Relaxed structures: BaSr2Mn2Si4O14

One point defect at a time was put into BaSr2Mn2Si4O14: Si vacancy (site 1 of 2); Si vacancy (site 2 of 2). The perfect cell has 46 atoms. Its lattice was held, and the atoms relaxed.

A neutral Si vacancy (site 1 of 2) in BaSr2Mn2Si4O14 (C2), 46-atom cell, spin-polarized, relaxed in HSE06 (doubtful):
45
Lattice="0 -7.786 0 -7.3338 -3.893 0.0051 0.5987 0 -10.3206" pbc="T T T"
Sr -3.745 -9.003 -10.254
Ba 0.569 -7.74 -10.255
Mn -6.71 -7.566 -10.291
Sr -2.59 -5.328 -10.101
O -5.603 -6.245 -9.84
O -4.198 -3.505 -9.256
O -5.982 -8.869 -9.196
O -3.202 -7.208 -8.776
O -0.823 -3.819 -8.391
O -0.727 -6.556 -8.279
O -1.44 -1.278 -8.298
Si -1.978 -7.528 -7.827
Si -4.448 -3.545 -7.67
Mn 0.43 -5.124 -7.617
Si -1.441 -2.663 -7.426
O -5.585 -10.278 -7.081
O -3.004 -2.974 -6.984
O -4.75 -4.904 -6.93
O -5.965 -7.823 -6.545
O -2.283 -7.562 -6.251
O -0.665 -5.102 -6.057
O -0.72 -2.433 -6.006
Sr -3.019 -5.33 -5.361
Sr -4.058 -9.084 -5.327
Ba -6.951 -3.987 -5.317
Mn 0.247 -3.814 -5.166
O -6.279 -9.041 -4.168
O -6.087 -6.333 -4.186
O -4.428 -3.572 -4.129
O -3.711 -7.103 -3.443
O -1.046 -3.854 -3.348
O -1.062 -6.653 -3.172
O -2.076 -1.337 -3.191
Si -5.232 -6.643 -2.874
Mn -7.179 -9.132 -2.568
Si -2.304 -7.556 -2.634
Si -4.683 -3.642 -2.568
Si -1.765 -2.743 -2.351
O -4.954 -5.219 -2.056
O -5.879 -10.501 -1.95
O -5.877 -7.786 -1.902
O -3.26 -3.25 -1.788
O -2.609 -7.51 -1.084
O -0.919 -2.363 -1.051
O -0.762 -5.088 -0.999

A neutral Si vacancy (site 1 of 2) in BaSr2Mn2Si4O14 (C2), 46-atom cell, spin-polarized, relaxed in PBEsol:
45
Lattice="0 -7.7551 0 -7.3068 -3.8775 0.0209 0.6187 0 -10.26" pbc="T T T"
Sr -3.658 -8.996 -10.208
Mn -6.539 -7.487 -10.179
Ba 0.599 -0.014 -10.212
Sr -2.463 -5.268 -10.05
O -5.666 -6.187 -9.705
O -5.965 -8.839 -9.177
O -4.145 -3.511 -9.201
O -3.211 -7.14 -8.762
O -0.818 -3.821 -8.361
O -0.708 -6.541 -8.252
O -1.495 -1.287 -8.297
Si -1.994 -7.488 -7.797
Mn 0.427 -5.112 -7.569
Si -4.421 -3.567 -7.61
Si -1.431 -2.659 -7.387
O -5.545 -10.233 -7.033
O -2.98 -3.008 -6.886
O -4.758 -4.914 -6.839
O -5.927 -7.782 -6.502
O -2.283 -7.523 -6.209
O -0.649 -5.104 -6.018
O -0.688 -2.394 -5.976
Sr -4.033 -9.049 -5.286
Sr -2.984 -5.291 -5.296
Ba -6.917 -3.957 -5.277
Mn 0.266 -3.791 -5.126
O -6.209 -8.995 -4.121
O -6.092 -6.284 -4.119
O -4.413 -3.556 -4.1
O -3.697 -7.07 -3.435
O -1.045 -3.858 -3.376
O -1.037 -6.633 -3.18
O -2.074 -1.346 -3.209
Si -5.21 -6.616 -2.815
Si -2.283 -7.535 -2.626
Mn -7.146 -9.105 -2.526
Si -4.663 -3.625 -2.528
Si -1.738 -2.748 -2.346
O -4.916 -5.198 -1.985
O -5.858 -10.454 -1.886
O -5.834 -7.761 -1.814
O -3.237 -3.232 -1.738
O -2.572 -7.482 -1.062
O -0.889 -2.344 -1.05
O -0.765 -5.007 -1.01

A neutral Si vacancy (site 1 of 2) in BaSr2Mn2Si4O14 (C2), 46-atom cell, spin-polarized, relaxed in r2SCAN:
45
Lattice="0 -7.7889 0 -7.3309 -3.8945 0.0083 0.603 0 -10.3056" pbc="T T T"
Sr -3.698 -9.033 -10.259
Ba 0.58 -7.794 -10.244
Mn -6.605 -7.537 -10.248
Sr -2.538 -5.311 -10.088
O -5.636 -6.246 -9.831
O -5.995 -8.887 -9.214
O -4.183 -3.518 -9.246
O -3.221 -7.207 -8.774
O -0.825 -3.818 -8.382
O -0.741 -6.557 -8.274
O -1.465 -1.28 -8.297
Si -1.998 -7.527 -7.821
Si -4.445 -3.563 -7.659
Mn 0.42 -5.129 -7.6
Si -1.446 -2.663 -7.417
O -5.576 -10.284 -7.08
O -3.003 -2.995 -6.962
O -4.764 -4.917 -6.912
O -5.957 -7.816 -6.538
O -2.29 -7.561 -6.24
O -0.662 -5.121 -6.042
O -0.726 -2.427 -5.995
Sr -4.048 -9.088 -5.315
Sr -3.015 -5.324 -5.332
Ba -6.956 -3.981 -5.303
Mn 0.252 -3.811 -5.151
O -6.255 -9.042 -4.157
O -6.091 -6.328 -4.16
O -4.428 -3.569 -4.121
O -3.713 -7.107 -3.437
O -1.052 -3.852 -3.362
O -1.066 -6.652 -3.18
O -2.076 -1.339 -3.196
Si -5.227 -6.64 -2.85
Mn -7.175 -9.138 -2.554
Si -2.302 -7.56 -2.635
Si -4.68 -3.641 -2.558
Si -1.76 -2.747 -2.349
O -4.941 -5.217 -2.039
O -5.873 -10.504 -1.931
O -5.864 -7.784 -1.868
O -3.258 -3.246 -1.778
O -2.595 -7.509 -1.08
O -0.754 -5.052 -1.004
O -0.93 -2.367 -1.042

A neutral Si vacancy (site 2 of 2) in BaSr2Mn2Si4O14 (C2), 46-atom cell, spin-polarized, relaxed in HSE06 (doubtful):
45
Lattice="0 -7.786 0 -7.3338 -3.893 0.0051 0.5987 0 -10.3206" pbc="T T T"
Mn 0.53 -3.702 -10.204
Sr -2.429 -5.286 -10.12
Ba -6.634 -3.898 -10.02
O -4.041 -3.574 -9.689
O -5.971 -8.968 -9.381
O -5.787 -6.337 -9.25
O -0.729 -3.723 -8.76
O -3.486 -7.236 -8.568
O -1 -6.456 -8.372
O -1.592 -1.227 -8.427
Si -4.951 -6.669 -7.877
Si -2.048 -7.549 -7.786
Mn -6.876 -9.16 -7.691
Si -1.342 -2.659 -7.578
O -5.932 -10.472 -7.158
O -5.587 -7.931 -7.02
O -4.645 -5.476 -6.921
O -2.706 -3.143 -6.939
O -0.273 -2.313 -6.412
O -2.288 -7.605 -6.22
O -0.528 -4.98 -6.188
Sr -4.1 -9.422 -5.642
Sr -2.884 -5.162 -5.414
Mn -6.993 -7.56 -5.194
Ba -7.01 -3.94 -5.209
O -6.312 -8.937 -4.09
O -6.153 -6.246 -4.054
O -4.475 -3.591 -4.097
O -3.796 -7.111 -3.284
O -1.166 -6.518 -3.15
O -1.121 -3.79 -3.24
O -2 -1.25 -3.091
Si -5.287 -6.587 -2.756
Si -2.341 -7.488 -2.555
Mn 0.081 -5.16 -2.553
Si -4.73 -3.594 -2.53
Si -1.778 -2.665 -2.253
O -4.977 -5.156 -1.953
O -5.94 -10.452 -1.936
O -3.316 -3.123 -1.765
O -6.01 -7.666 -1.702
O -2.582 -7.466 -0.984
O -0.862 -4.988 -0.94
O -0.946 -2.334 -0.912
Sr -4.292 -9.08 -0.027

A neutral Si vacancy (site 2 of 2) in BaSr2Mn2Si4O14 (C2), 46-atom cell, spin-polarized, relaxed in PBEsol:
45
Lattice="0 -7.7551 0 -7.3068 -3.8775 0.0209 0.6187 0 -10.26" pbc="T T T"
Sr -3.657 -9.117 -10.217
Mn 0.52 -3.668 -10.163
Sr -2.502 -5.185 -10.038
Ba -6.527 -3.888 -9.99
O -4.106 -3.551 -9.708
O -5.98 -8.938 -9.271
O -5.785 -6.311 -9.14
O -0.764 -3.717 -8.722
O -3.45 -7.141 -8.491
O -1.619 -1.229 -8.379
O -0.927 -6.438 -8.332
Si -4.923 -6.624 -7.767
Si -2.008 -7.5 -7.725
Mn -6.781 -9.191 -7.634
Si -1.333 -2.654 -7.52
O -5.846 -10.469 -7.157
O -5.494 -7.952 -6.928
O -4.648 -5.458 -6.745
O -2.655 -3.109 -6.749
O -0.186 -2.287 -6.41
O -0.479 -4.941 -6.228
O -2.207 -7.542 -6.139
Sr -3.961 -9.287 -5.424
Sr -2.832 -5.125 -5.297
Mn -6.926 -7.517 -5.178
Ba -6.923 -3.946 -5.141
O -6.26 -8.897 -4.099
O -4.454 -3.578 -4.054
O -6.175 -6.213 -4.007
O -3.802 -7.116 -3.339
O -1.134 -3.792 -3.291
O -1.177 -6.49 -3.199
O -1.992 -1.249 -3.151
Si -5.274 -6.588 -2.723
Si -2.345 -7.462 -2.561
Mn 0.072 -5.158 -2.559
Si -4.714 -3.587 -2.469
Si -1.762 -2.658 -2.285
O -5.971 -10.421 -1.94
O -4.939 -5.167 -1.915
O -5.986 -7.67 -1.662
O -3.286 -3.088 -1.744
O -2.604 -7.436 -0.99
O -0.881 -4.966 -0.964
O -0.902 -2.304 -0.95

A neutral Si vacancy (site 2 of 2) in BaSr2Mn2Si4O14 (C2), 46-atom cell, spin-polarized, relaxed in r2SCAN (doubtful):
45
Lattice="0 -7.7889 0 -7.3309 -3.8945 0.0083 0.603 0 -10.3056" pbc="T T T"
Mn 0.544 -3.697 -10.207
Sr -2.437 -5.273 -10.095
Ba -6.629 -3.895 -10.013
O -4.042 -3.563 -9.649
O -5.957 -8.973 -9.369
O -5.781 -6.325 -9.231
O -0.736 -3.726 -8.752
O -3.482 -7.212 -8.545
O -0.99 -6.462 -8.359
O -1.608 -1.227 -8.419
Si -4.948 -6.65 -7.852
Si -2.045 -7.546 -7.769
Mn -6.855 -9.167 -7.689
Si -1.353 -2.666 -7.576
O -5.889 -10.479 -7.17
O -5.573 -7.923 -7.001
O -4.662 -5.461 -6.877
O -2.712 -3.16 -6.926
O -0.278 -2.317 -6.41
O -2.281 -7.604 -6.199
O -0.514 -5 -6.174
Sr -4.078 -9.406 -5.601
Sr -2.865 -5.169 -5.366
Mn -6.986 -7.564 -5.187
Ba -6.981 -3.944 -5.217
O -6.283 -8.939 -4.088
O -4.461 -3.601 -4.077
O -6.169 -6.24 -4.027
O -3.802 -7.107 -3.293
O -1.138 -3.801 -3.26
O -1.167 -6.536 -3.173
O -2.029 -1.261 -3.115
Si -5.289 -6.587 -2.737
Si -2.347 -7.498 -2.566
Mn 0.078 -5.176 -2.556
Si -4.724 -3.603 -2.509
Si -1.784 -2.67 -2.269
O -5.94 -10.462 -1.925
O -4.972 -5.163 -1.922
O -5.999 -7.672 -1.679
O -3.311 -3.131 -1.742
O -2.577 -7.471 -0.991
O -0.867 -5.003 -0.951
O -0.935 -2.327 -0.939
Sr -4.282 -9.083 -0.016
